Relaxed structures: YGe

Films of YGe with (110) faces were cut to different thicknesses. Each has the bulk's composition, and bare surfaces. The in-plane lattice was held at the bulk's, and all atoms relaxed.

YGe (Cmcm), relaxed in r2SCAN+D3(BJ):
{"group": "Cmcm", "cell": {"a": 4.267, "b": 10.673, "c": 3.931}, "sites": [["Ge", "4c", 0, 0.4155, 0.75], ["Y", "4c", 0, 0.1387, 0.75]]}

The (110) surface of YGe (Cmcm), 3.9 Å film, relaxed in r2SCAN:
4
Lattice="3.9543 0 0 0 5.7777 0 0 0 15.8491" pbc="T T F"
Y 2.966 1.289 6.754
Ge 2.966 4.199 7.33
Ge 0.989 5.762 8.519
Y 0.989 2.895 9.095

The (110) surface of YGe (Cmcm), 3.9 Å film, relaxed in PBEsol:
4
Lattice="3.9062 0 0 0 5.7168 0 0 0 15.8491" pbc="T T F"
Y 2.93 1.293 6.749
Ge 2.93 4.159 7.343
Ge 0.977 5.697 8.507
Y 0.977 2.846 9.101

The (110) surface of YGe (Cmcm), 3.9 Å film, relaxed in r2SCAN+D3(BJ):
4
Lattice="3.9306 0 0 0 5.747 0 0 0 15.8491" pbc="T T F"
Y 2.948 1.289 6.74
Ge 2.948 4.18 7.332
Ge 0.983 5.728 8.517
Y 0.983 2.872 9.109

The (110) surface of YGe (Cmcm), 7.9 Å film, relaxed in r2SCAN:
8
Lattice="3.9543 0 0 0 5.7777 0 0 0 19.791" pbc="T T F"
Y 2.966 1.358 6.694
Ge 2.966 4.257 7.335
Ge 0.989 0.007 8.286
Y 0.989 2.787 9.341
Y 2.966 5.58 10.45
Ge 2.966 2.582 11.505
Ge 0.989 4.11 12.456
Y 0.989 1.232 13.097

The (110) surface of YGe (Cmcm), 7.9 Å film, relaxed in PBEsol:
8
Lattice="3.9062 0 0 0 5.7168 0 0 0 19.791" pbc="T T F"
Y 2.93 1.373 6.715
Ge 2.93 4.228 7.368
Ge 0.977 0.025 8.305
Y 0.977 2.769 9.342
Y 2.93 5.51 10.449
Ge 2.93 2.537 11.486
Ge 0.977 4.051 12.423
Y 0.977 1.189 13.076

The (110) surface of YGe (Cmcm), 7.9 Å film, relaxed in r2SCAN+D3(BJ):
8
Lattice="3.9306 0 0 0 5.747 0 0 0 19.791" pbc="T T F"
Y 2.948 1.355 6.682
Ge 2.948 4.236 7.339
Ge 0.983 0.008 8.288
Y 0.983 2.773 9.339
Y 2.948 5.55 10.452
Ge 2.948 2.568 11.503
Ge 0.983 4.087 12.452
Y 0.983 1.221 13.109

The (110) surface of YGe (Cmcm), 11.8 Å film, relaxed in r2SCAN:
12
Lattice="3.9543 0 0 0 5.7777 0 0 0 23.7328" pbc="T T F"
Y 2.966 1.352 6.672
Ge 2.966 4.242 7.342
Ge 0.989 0.015 8.262
Y 0.989 2.782 9.316
Y 2.966 5.559 10.423
Ge 2.966 2.554 11.526
Ge 0.989 4.219 12.207
Y 0.989 1.214 13.31
Y 2.966 3.991 14.417
Ge 2.966 0.981 15.471
Ge 0.989 2.531 16.391
Y 0.989 5.421 17.061

The (110) surface of YGe (Cmcm), 11.8 Å film, relaxed in PBEsol:
12
Lattice="3.9062 0 0 0 5.7168 0 0 0 23.7328" pbc="T T F"
Y 2.93 1.366 6.712
Ge 2.93 4.212 7.39
Ge 0.977 0.028 8.299
Y 0.977 2.762 9.335
Y 2.93 5.503 10.436
Ge 2.93 2.529 11.53
Ge 0.977 4.173 12.203
Y 0.977 1.199 13.297
Y 2.93 3.94 14.398
Ge 2.93 0.957 15.433
Ge 0.977 2.49 16.343
Y 0.977 5.336 17.02

The (110) surface of YGe (Cmcm), 11.8 Å film, relaxed in r2SCAN+D3(BJ):
12
Lattice="3.9306 0 0 0 5.747 0 0 0 23.7328" pbc="T T F"
Y 2.948 1.351 6.669
Ge 2.948 4.222 7.354
Ge 0.983 0.017 8.271
Y 0.983 2.769 9.321
Y 2.948 5.533 10.428
Ge 2.948 2.542 11.526
Ge 0.983 4.195 12.206
Y 0.983 1.204 13.305
Y 2.948 3.968 14.412
Ge 2.948 0.973 15.462
Ge 0.983 2.515 16.378
Y 0.983 5.386 17.064

The (110) surface of YGe (Cmcm), 15.8 Å film, relaxed in r2SCAN:
16
Lattice="3.9543 0 0 0 5.7777 0 0 0 27.6746" pbc="T T F"
Y 2.966 1.351 6.657
Ge 2.966 4.24 7.318
Ge 0.989 0.014 8.244
Y 0.989 2.781 9.296
Y 2.966 5.558 10.402
Ge 2.966 2.548 11.508
Ge 0.989 4.219 12.188
Y 0.989 1.21 13.284
Y 2.966 3.969 14.391
Ge 2.966 0.96 15.486
Ge 0.989 2.631 16.167
Y 0.989 5.398 17.273
Y 2.966 2.398 18.379
Ge 2.966 5.165 19.431
Ge 0.989 0.94 20.357
Y 0.989 3.829 21.017

The (110) surface of YGe (Cmcm), 15.8 Å film, relaxed in PBEsol:
16
Lattice="3.9062 0 0 0 5.7168 0 0 0 27.6746" pbc="T T F"
Y 2.93 1.365 6.716
Ge 2.93 4.211 7.384
Ge 0.977 0.028 8.299
Y 0.977 2.762 9.334
Y 2.93 5.504 10.434
Ge 2.93 2.525 11.531
Ge 0.977 4.173 12.202
Y 0.977 1.196 13.288
Y 2.93 3.928 14.386
Ge 2.93 0.951 15.472
Ge 0.977 2.599 16.143
Y 0.977 5.338 17.24
Y 2.93 2.362 18.341
Ge 2.93 5.096 19.375
Ge 0.977 0.914 20.291
Y 0.977 3.759 20.959

The (110) surface of YGe (Cmcm), 15.8 Å film, relaxed in r2SCAN+D3(BJ):
16
Lattice="3.9306 0 0 0 5.747 0 0 0 27.6746" pbc="T T F"
Y 2.948 1.35 6.663
Ge 2.948 4.22 7.339
Ge 0.983 0.017 8.26
Y 0.983 2.768 9.309
Y 2.948 5.533 10.415
Ge 2.948 2.537 11.517
Ge 0.983 4.196 12.194
Y 0.983 1.201 13.285
Y 2.948 3.95 14.389
Ge 2.948 0.956 15.481
Ge 0.983 2.614 16.158
Y 0.983 5.366 17.259
Y 2.948 2.383 18.366
Ge 2.948 5.135 19.414
Ge 0.983 0.931 20.336
Y 0.983 3.801 21.012
